Relaxed structures: Sr2PdCuAs4

Films of Sr2PdCuAs4 were cut with (010) or (110) faces. Each has the bulk's composition, and bare surfaces. Indices refer to the conventional cell of the ordered crystal (Amm2). The in-plane lattice was held at the bulk's, and all atoms relaxed.

Sr2PdCuAs4 (Amm2), relaxed in PBEsol:
{"group": "Amm2", "cell": {"a": 4.593, "b": 4.398, "c": 16.627}, "sites": [["As", "2a", 0, 0, 0.361], ["As", "2a", 0, 0, 0.6383], ["As", "2b", 0.5, 0, 0.1434], ["As", "2b", 0.5, 0, 0.4292], ["Cu", "2b", 0.5, 0, 0.5735], ["Pd", "2a", 0, 0, 0.2104], ["Sr", "2a", 0, 0, 0.0003], ["Sr", "2b", 0.5, 0, 0.7881]]}

The (010) surface of Sr2PdCuAs4 (Amm2), 11.0 Å film, relaxed in r2SCAN:
40
Lattice="16.7259 0 0 0 4.6397 0 0 0 21.7866" pbc="T T F"
As 2.346 0 6.327
As 14.406 0 6.268
As 1.165 2.32 6.406
As 5.831 2.32 6.408
Cu 15.492 2.32 6.536
Pd 4.82 0 6.569
Sr 8.109 0 6.552
Sr 12.227 2.32 6.561
As 9.527 2.32 8.319
Pd 13.321 0 8.628
Sr 16.716 0 8.6
Cu 7.062 2.32 8.635
As 6.05 0 8.703
As 10.723 0 8.651
Sr 3.52 2.32 8.672
As 14.358 2.32 8.725
As 2.341 0 10.893
Pd 4.882 0 10.893
Sr 8.386 0 10.893
As 14.408 0 10.893
As 1.158 2.32 10.893
As 6.002 2.32 10.893
Sr 11.894 2.32 10.893
Cu 15.494 2.32 10.893
As 6.05 0 13.084
As 10.723 0 13.135
Sr 3.52 2.32 13.115
As 14.358 2.32 13.061
Pd 13.321 0 13.159
Sr 16.716 0 13.186
Cu 7.062 2.32 13.152
As 9.527 2.32 13.468
Pd 4.82 0 15.217
Sr 8.109 0 15.234
Sr 12.227 2.32 15.225
Cu 15.492 2.32 15.25
As 1.165 2.32 15.381
As 5.831 2.32 15.379
As 2.346 0 15.46
As 14.406 0 15.518

The (010) surface of Sr2PdCuAs4 (Amm2), 11.0 Å film, relaxed in PBEsol:
40
Lattice="16.6244 0 0 0 4.5926 0 0 0 21.7866" pbc="T T F"
As 2.337 0 6.402
As 14.339 0 6.354
As 1.152 2.296 6.473
As 5.805 2.296 6.461
Pd 4.788 0 6.602
Sr 8.069 0 6.601
Sr 12.144 2.296 6.611
Cu 15.396 2.296 6.589
As 9.475 2.296 8.359
Sr 16.613 0 8.647
As 6.011 0 8.728
As 10.656 0 8.696
Pd 13.197 0 8.663
Sr 3.507 2.296 8.7
Cu 7.051 2.296 8.662
As 14.258 2.296 8.757
As 2.329 0 10.893
Pd 4.823 0 10.893
Sr 8.328 0 10.893
As 14.32 0 10.893
As 1.162 2.296 10.893
As 5.967 2.296 10.893
Sr 11.803 2.296 10.893
Cu 15.423 2.296 10.893
As 14.258 2.296 13.029
As 6.011 0 13.058
As 10.656 0 13.09
Pd 13.197 0 13.123
Sr 16.613 0 13.139
Sr 3.507 2.296 13.086
Cu 7.051 2.296 13.125
As 9.475 2.296 13.428
Pd 4.788 0 15.184
Sr 8.069 0 15.185
Sr 12.144 2.296 15.175
Cu 15.396 2.296 15.197
As 1.152 2.296 15.314
As 5.805 2.296 15.326
As 2.337 0 15.385
As 14.339 0 15.433

The (110) surface of Sr2PdCuAs4 (Amm2), 7.9 Å film, relaxed in r2SCAN:
40
Lattice="16.7259 0 0 0 6.437 0 0 0 19.351" pbc="T T F"
As 2.26 1.501 6.344
As 9.579 4.728 6.383
As 14.239 0.999 6.683
Pd 4.622 1.374 6.73
Sr 8.367 1.399 6.652
Sr 3.54 4.661 6.671
As 14.325 4.976 6.686
Cu 7.337 4.547 6.777
As 5.967 3.007 7.924
As 10.664 3.128 7.928
As 6.04 6.194 7.915
Sr 16.702 2.98 8.015
As 1.287 6.411 7.988
Pd 13.231 3.145 8.16
Sr 11.762 6.2 8.214
Cu 15.673 6.279 8.242
Sr 3.612 1.393 9.675
Cu 7.044 1.393 9.675
As 9.518 1.393 9.675
As 14.342 1.393 9.675
As 2.304 4.611 9.675
Pd 5.002 4.611 9.675
Sr 8.352 4.611 9.675
As 14.549 4.611 9.675
Cu 15.673 2.943 11.108
Sr 11.762 3.022 11.137
Pd 13.231 6.077 11.191
Sr 16.702 6.243 11.336
As 1.287 2.811 11.363
As 6.04 3.028 11.436
As 10.664 6.094 11.423
As 5.967 6.215 11.427
Pd 4.622 1.411 12.621
Cu 7.337 4.675 12.574
Sr 8.367 1.386 12.699
As 14.239 1.786 12.668
As 14.325 4.247 12.665
Sr 3.54 4.562 12.68
As 2.26 1.284 13.007
As 9.579 4.494 12.968

The (110) surface of Sr2PdCuAs4 (Amm2), 7.9 Å film, relaxed in PBEsol:
40
Lattice="16.6244 0 0 0 6.3597 0 0 0 19.351" pbc="T T F"
As 2.242 1.525 6.383
As 9.548 4.697 6.408
As 14.167 1.059 6.714
Sr 8.302 1.381 6.684
Sr 3.527 4.599 6.692
As 14.198 4.913 6.713
Pd 4.594 1.344 6.762
Cu 7.316 4.494 6.804
As 5.934 2.975 7.958
As 10.599 3.091 7.972
As 6.007 6.117 7.959
As 1.282 6.329 8.016
Pd 13.131 3.002 8.12
Sr 16.607 2.962 8.062
Sr 11.7 6.112 8.244
Cu 15.584 6.171 8.235
Sr 3.585 1.376 9.675
Cu 7.018 1.376 9.675
As 9.466 1.376 9.675
As 14.312 1.376 9.675
As 2.309 4.556 9.675
Pd 4.922 4.556 9.675
Sr 8.292 4.556 9.675
As 14.372 4.556 9.675
Cu 15.584 2.94 11.116
Sr 11.7 2.999 11.107
Pd 13.131 6.109 11.231
As 1.282 2.782 11.335
Sr 16.607 6.149 11.289
As 6.007 2.994 11.392
As 10.599 6.021 11.379
As 5.934 6.137 11.393
Cu 7.316 4.618 12.547
Pd 4.594 1.408 12.589
As 14.167 1.693 12.637
As 14.198 4.198 12.638
Sr 8.302 1.371 12.667
Sr 3.527 4.513 12.659
As 9.548 4.414 12.943
As 2.242 1.227 12.968
